Fe4Si3Ge3 (C222)

This crystal was modelled from Ru2Ge3 (P-4c2) by replacing 50% of the Ge by Si in an ordered pattern, then replacing Ru by Fe.

How was it computed?
VASP relaxed the cell in r2SCAN, with PBE PAW potentials (Si, Fe, Ge_d), a 500 eV cutoff, Gaussian smearing of 0.02 eV. That geometry also served for the hybrid HSE06 (VASP). A copy was also relaxed with PBEsol (GPAW).

Computing times, on virtual CPUs of a shared Intel Xeon server
Method | k-points | One run
r2SCAN (VASP) | 4×4×3 | not given
r2SCAN (GPAW) | 4×4×3 | 9.1 min on 6 CPUs
PBEsol (GPAW) | 4×4×3 | 1.8 min on 4 CPUs
MS1 (VASP) | 4×4×3 | not given
HSEsol (VASP) | 2×2×1 | not given
HSE06 (VASP) | 2×2×1 | not given
One run is the wall time to compute the 20-atom cell from scratch, at fixed geometry with those k-points, plus any analysis of its bands, orbitals and charges, which differs between methods.

The properties listed below are for a state with no moment on Fe.

Where are the atoms?
The crystal is orthorhombic (C222). Its primitive cell in fractional coordinates:
a, b, c = 5.389, 5.389, 8.633 Å; α, β, γ = 90°, 90°, 89.72°
Si 0.3248 0.3248 0.25
Si 0.6752 0.6752 0.25
Si 0.153 0.291 0.9089
Si 0.847 0.709 0.9089
Si 0.709 0.847 0.5911
Si 0.291 0.153 0.5911
Ge 0.3236 0.6764 0.75
Ge 0.6764 0.3236 0.75
Ge 0.2789 0.8504 0.083
Ge 0.7211 0.1496 0.083
Ge 0.8504 0.2789 0.417
Ge 0.1496 0.7211 0.417
Fe 0 0 0.25
Fe 0 0 0.75
Fe 0.5 0.5 0.0028
Fe 0.5 0.5 0.4972
Fe 0 0.5 0.1221
Fe 0.5 0 0.8698
Fe 0 0.5 0.6302
Fe 0.5 0 0.3779

What does the calculation predict?
Method | Band gap (eV) | Formation energy (eV/atom) | Volume per atom (Å³)
r2SCAN | 0.28 | 0.009 | 12.54
HSE06 | 0.79 | n/a | n/a
PBEsol | 0.15 | −0.353 | 12.56

The r2SCAN gap is so narrow that the bands may be crossed or inverted.

What is known of its stability?
At 0 K, the machine-learned potential PET-OMat-S+D3(BJ) finds a vibration that is very soft or unstable.